Relaxed structures: Mg5NiO6

One point defect at a time was put into Mg5NiO6: O vacancy (site 2 of 2); H interstitial. The perfect cell has 36 atoms. Its lattice was held, and the atoms relaxed.

Mg5NiO6 (C2/m), spin-polarized, relaxed in PBEsol (VASP):
{"group": "C2/m", "cell": {"a": 5.139, "b": 8.9, "c": 5.136, "beta": 109.46}, "sites": [["Mg", "2a", 0, 0, 0], ["Mg", "4g", 0, 0.3358, 0], ["Mg", "4h", 0, 0.167, 0.5], ["Ni", "2d", 0, 0.5, 0.5], ["O", "4i", 0.2487, 0, 0.7507], ["O", "8j", 0.2488, 0.1674, 0.2485]]}

A neutral O vacancy (site 2 of 2) in Mg5NiO6 (C2/m), 36-atom cell, spin-polarized, relaxed in r2SCAN (VASP):
35
Lattice="-0.8535 -4.4424 -4.8355 -0.8535 4.4424 -4.8355 6.8413 0 -4.8317" pbc="T T T"
Mg 4.252 1.476 -12.062
O 5.149 -2.956 -10.855
O 2.579 -1.495 -10.867
O -0.005 -0.005 -10.862
O 5.103 0.008 -10.869
O 2.58 1.488 -10.869
O 5.137 2.948 -10.875
Mg 0.861 -1.468 -9.653
Mg 3.425 -0.006 -9.663
Mg 0.897 1.449 -9.679
Mg 5.981 4.407 -9.677
O 4.289 -1.5 -8.466
O 1.74 -0.004 -8.472
O 4.275 1.488 -8.464
O 1.713 2.949 -8.458
O 4.292 4.44 -8.468
Ni -0.084 0.152 -7.38
Ni 5.133 -0.004 -7.252
Mg 5.136 2.957 -7.253
Ni 2.568 4.438 -7.25
Mg 0.012 -2.939 -7.238
Mg 2.543 -1.479 -7.239
Mg 2.564 1.475 -7.242
Mg 0.029 2.972 -7.226
O 0.878 -1.538 -5.986
O 3.413 -0.005 -6.031
O 0.868 1.497 -6.026
Mg -0.857 -1.422 -4.888
Mg 4.274 -1.467 -4.828
Mg 1.699 -0.015 -4.845
Mg -0.849 1.459 -4.841
Mg 4.278 1.462 -4.829
O 0.014 -0.016 -3.627
O 2.562 1.484 -3.627
O -0.013 2.938 -3.639

A neutral O vacancy (site 2 of 2) in Mg5NiO6 (C2/m), 36-atom cell, spin-polarized, relaxed in PBEsol (VASP):
35
Lattice="-0.8556 -4.4498 -4.8432 -0.8556 4.4498 -4.8432 6.8524 0 -4.8385" pbc="T T T"
O 3.444 0 -13.324
Mg 4.251 1.481 -12.08
O 5.158 -2.959 -10.867
O 2.581 -1.495 -10.883
O -0.006 -0.007 -10.878
O 5.119 0.013 -10.898
O 2.585 1.487 -10.884
O 5.144 2.953 -10.897
Mg 0.86 -1.467 -9.67
Mg 3.43 -0.006 -9.678
Mg 0.903 1.442 -9.695
Mg 5.986 4.414 -9.697
O 4.299 -1.502 -8.482
O 1.732 -0.005 -8.477
O 4.283 1.489 -8.478
O 1.716 2.955 -8.468
Ni -0.086 0.154 -7.394
Ni 5.141 -0.003 -7.262
Mg 2.568 1.478 -7.253
Mg 5.142 2.963 -7.265
Ni 2.572 4.444 -7.261
Mg 0.012 -2.944 -7.246
Mg 2.545 -1.484 -7.247
Mg 0.03 2.982 -7.238
O 0.883 -1.554 -5.977
O 3.42 -0.006 -6.044
O 0.86 1.491 -6.042
Mg -0.859 -1.414 -4.901
Mg 1.702 -0.017 -4.851
Mg 4.28 -1.464 -4.835
Mg -0.851 1.459 -4.849
Mg 4.284 1.459 -4.837
O 0.009 -0.017 -3.629
O 2.565 1.485 -3.633
O -0.009 2.954 -3.642

A neutral H interstitial in Mg5NiO6 (C2/m), 36-atom cell, spin-polarized, relaxed in r2SCAN (VASP):
37
Lattice="-0.8535 -4.4424 -4.8355 -0.8535 4.4424 -4.8355 6.8413 0 -4.8317" pbc="T T T"
Mg 4.272 1.457 -12.066
Ni 1.705 -0.008 -12.046
O 5.118 2.927 -10.855
O 5.128 -2.97 -10.848
O 2.582 -1.495 -10.832
O -0.023 -0.003 -10.817
O 5.101 -0.036 -10.847
O 2.563 1.473 -10.837
Mg 5.949 1.379 -9.694
Mg 0.891 -1.457 -9.638
Mg 5.988 -1.491 -9.641
Mg 3.413 -0.014 -9.629
Mg 0.845 1.459 -9.619
Mg 3.411 2.953 -9.64
O 1.697 -2.956 -8.41
O 4.26 -1.514 -8.437
O 1.726 -0.008 -8.432
O -0.869 1.47 -8.438
O 4.242 1.46 -8.436
O 1.702 2.947 -8.425
O 4.283 4.418 -8.441
H -0.525 -0.905 -7.937
Mg 2.553 -1.49 -7.205
Ni 5.117 -0.026 -7.229
Mg 2.559 1.477 -7.205
Mg 0.002 2.943 -7.207
Mg 5.08 2.923 -7.209
Ni 0.103 0.148 -7.091
O 0.858 -1.503 -5.995
O 3.404 -0.011 -5.993
O 0.934 1.588 -5.918
Mg 1.708 0.002 -4.789
Mg 6.804 -0.011 -4.831
Mg 4.265 1.45 -4.792
O -0.149 2.762 -3.72
O 0.004 -0.036 -3.603
Mg 0.854 1.433 -2.372

A neutral H interstitial in Mg5NiO6 (C2/m), 36-atom cell, spin-polarized, relaxed in PBEsol (VASP):
37
Lattice="-0.8556 -4.4498 -4.8432 -0.8556 4.4498 -4.8432 6.8524 0 -4.8385" pbc="T T T"
Ni 1.708 -0.007 -12.065
Mg 4.278 1.46 -12.084
O 5.133 -2.978 -10.865
O 5.118 -0.038 -10.873
O 2.564 1.472 -10.854
O 5.124 2.935 -10.872
O 2.585 -1.493 -10.848
O -0.021 0 -10.84
Mg 0.891 -1.451 -9.655
Mg 5.996 -1.49 -9.655
Mg 5.961 1.376 -9.706
Mg 3.415 2.963 -9.655
Mg 3.418 -0.014 -9.644
Mg 0.845 1.456 -9.637
O 4.269 -1.514 -8.451
O 1.702 -2.966 -8.423
O 1.718 -0.008 -8.437
O -0.867 1.462 -8.449
O 4.25 1.458 -8.45
O 1.706 2.956 -8.44
O 4.285 4.426 -8.45
H -0.53 -0.902 -7.943
Mg 2.557 -1.494 -7.217
Ni 5.124 -0.028 -7.24
Mg 2.561 1.48 -7.216
Mg 0.003 2.945 -7.217
Mg 5.085 2.925 -7.221
Ni 0.104 0.154 -7.096
O 0.853 -1.499 -6.01
O 3.413 -0.012 -6.007
O 0.938 1.592 -5.921
Mg 1.71 0.004 -4.798
Mg 6.813 -0.012 -4.841
Mg 4.271 1.446 -4.799
O -0.15 2.773 -3.727
O 0 -0.038 -3.604
Mg 0.855 1.433 -2.377
